Crystal record: AgCS3 (R-3c)

AgCS3 was derived from AgCO3 (R-3c) by replacing O by S.

Structure relaxed by r2SCAN in the program VASP. Also run on that structure: the hybrid HSE06 (VASP). Relaxed separately: PBEsol (VASP) and the machine-learned potential MACE-MPA-0.

Computing times, on virtual CPUs of a shared AMD EPYC server
Method | k-points | One run
r2SCAN (VASP) | 6×6×6 | 3 min on 4 CPUs
PBEsol (VASP) | 6×6×6 | 3.7 min on 1 CPU
v2-sregTM (VASP) | 6×6×6 | 4.9 min on 1 CPU
r2SCAN+rVV10 (VASP) | 6×6×6 | 6.8 min on 2 CPUs
HSE06 (VASP) | 6×6×6 | 22 min on 16 CPUs
MACE-MPA-0 | n/a | under 1 s on 1 CPU
One run is the wall time to compute the 10-atom cell from scratch, at fixed geometry with those k-points, plus any analysis of its bands, orbitals and charges, which differs between methods. HSE06 (VASP) takes its exact exchange from every second k-point along each axis.

A machine-learned potential finds that this structure, once disturbed, distorts and gains at least 40 meV per atom. The formation energy's elemental references include diamond-cubic C and the S8 molecule. HSE06 tends to make a metal's bands too wide and its moments too large, so a GGA is often nearer to measurement. The density of states is a broadened average over interpolated bands, and can be 20% or more from the value at the Fermi level itself.

The crystal is trigonal (R-3c). Its primitive cell in extended XYZ format, in Å:
10
Lattice="2.9342 1.6941 6.4073 -2.9342 1.6941 6.4073 0 -3.3882 6.4073" pbc="T T T"
C 0 0 14.416
C 0 0 4.805
S -1.239 -1.694 8.009
S 1.239 1.694 11.213
S 2.086 -0.226 8.009
S -2.086 0.226 11.213
S -0.848 1.92 8.009
S 0.848 -1.92 11.213
Ag 0 0 9.611
Ag 0 0 0

Method | Formation energy (eV/atom) | Volume per atom (Å³) | Bulk modulus (GPa) | Density of states at E_F (states/eV per atom)
r2SCAN | 0.182 | 19.11 | n/a | 0.40
HSE06 | n/a | n/a | n/a | 0.30
PBEsol | 0.220 | 18.27 | n/a | 0.40
MACE-MPA-0 | 0.190 | 19.35 | 44 | n/a

It has no band gap in r2SCAN, and the states at the Fermi level are mainly S p and Ag d. It has none in HSE06 either.

At 0 K, MACE-MPA-0 finds no imaginary vibration in a supercell of 80 atoms. In r2SCAN it is unstable against its elements.